Relaxed structures: WPtS4

In WPtS4 at 3 GPa, every W atom was replaced by Ti, Nb or Sn. Each began in the structure of WPtS4, and the atoms and the lattice relaxed at 3 GPa within its symmetry.

TiPtS4 (C2/m), at 3 GPa, relaxed in PBE+D3(BJ):
{"group": "C2/m", "cell": {"a": 21.755, "b": 3.509, "c": 5.606, "beta": 93.85}, "sites": [["Pt", "4i", 0.1398, 0.5, 0.9005], ["S", "4i", 0.0378, 0.5, 0.3939], ["S", "4i", 0.0673, 0, 0.8887], ["S", "4i", 0.167, 0.5, 0.3163], ["S", "4i", 0.2039, 0, 0.7971], ["Ti", "4i", 0.1138, 0, 0.5107]]}

NbPtS4 (C2/m), at 3 GPa, relaxed in PBE+D3(BJ):
{"group": "C2/m", "cell": {"a": 22.224, "b": 3.448, "c": 5.85, "beta": 94.8}, "sites": [["Nb", "4i", 0.115, 0, 0.5386], ["Pt", "4i", 0.1359, 0.5, 0.9159], ["S", "4i", 0.0381, 0.5, 0.4008], ["S", "4i", 0.0637, 0, 0.8923], ["S", "4i", 0.166, 0.5, 0.3279], ["S", "4i", 0.2017, 0, 0.823]]}

SnPtS4 (C2/m), at 3 GPa, relaxed in PBE+D3(BJ):
{"group": "C2/m", "cell": {"a": 20.16, "b": 3.592, "c": 6.249, "beta": 93.46}, "sites": [["Pt", "4i", 0.1446, 0.5, 0.2008], ["S", "4i", 0.0223, 0.5, 0.6503], ["S", "4i", 0.0787, 0, 0.0695], ["S", "4i", 0.2021, 0.5, 0.8623], ["S", "4i", 0.2051, 0, 0.3576], ["Sn", "4i", 0.1227, 0, 0.6786]]}
